Monoclinic CoFe3PtNi from first principles

This crystal was derived from MnFe3PdNi (Pm; itself made from Fe2Ni by substitution) by replacing Pd by Pt, then replacing Mn by Co.

Method
VASP relaxed the cell in PBEsol, with PBE PAW potentials (Fe, Co, Ni, Pt), a 500 eV cutoff, Gaussian smearing of 0.1 eV. That geometry also served for LAK (VASP).

Computing times, on virtual CPUs of a shared Intel Xeon server
Method | k-points | One run
PBEsol (VASP) | 9×13×6 | 2.4 min on 8 CPUs
LAK (VASP) | 9×13×6 | 13 min on 8 CPUs
One run is the wall time to compute the 6-atom cell from scratch, at fixed geometry with those k-points, plus any analysis of its bands, orbitals and charges, which differs between methods.

The density of states is a broadened average over interpolated bands, and can be 20% or more from the value at the Fermi level itself. Bulk CoFe3PtNi was computed with parallel spins. At its relaxed geometry under PBEsol, the lower of two antiparallel starts ends within 15 meV per magnetic atom, so the true order is left open.

Properties
Formation energy (eV/atom): PBEsol gives −0.025
Spin moment per atom (μB): PBEsol gives 1.75, LAK gives 1.92
Volume per atom (Å³): PBEsol gives 11.80
Density of states at E_F (states/eV per atom): PBEsol gives 0.84, LAK gives 0.50

It has no band gap in PBEsol, and the states at the Fermi level are mainly Fe d and Ni d. The machine-learned potential MACE-MPA-0 has no result, as it relaxes the crystal to another structure.

Structure
The crystal is monoclinic (Pm). Its primitive cell in JSON:
{"lattice_angstrom": [[4.2006, 0.0, 0.3466], [0.0, 2.7211, 0.0], [0.4884, 0.0, 6.2325]], "species": ["Co", "Fe", "Fe", "Fe", "Ni", "Pt"], "fractional": [[0.2111, 0.5, 0.659], [0.8, 0.5, 0.334], [0.7185, 0.0, 0.6585], [0.2872, 0.0, 0.3482], [0.9929, 0.0, 0.9994], [0.4903, 0.5, 0.001]]}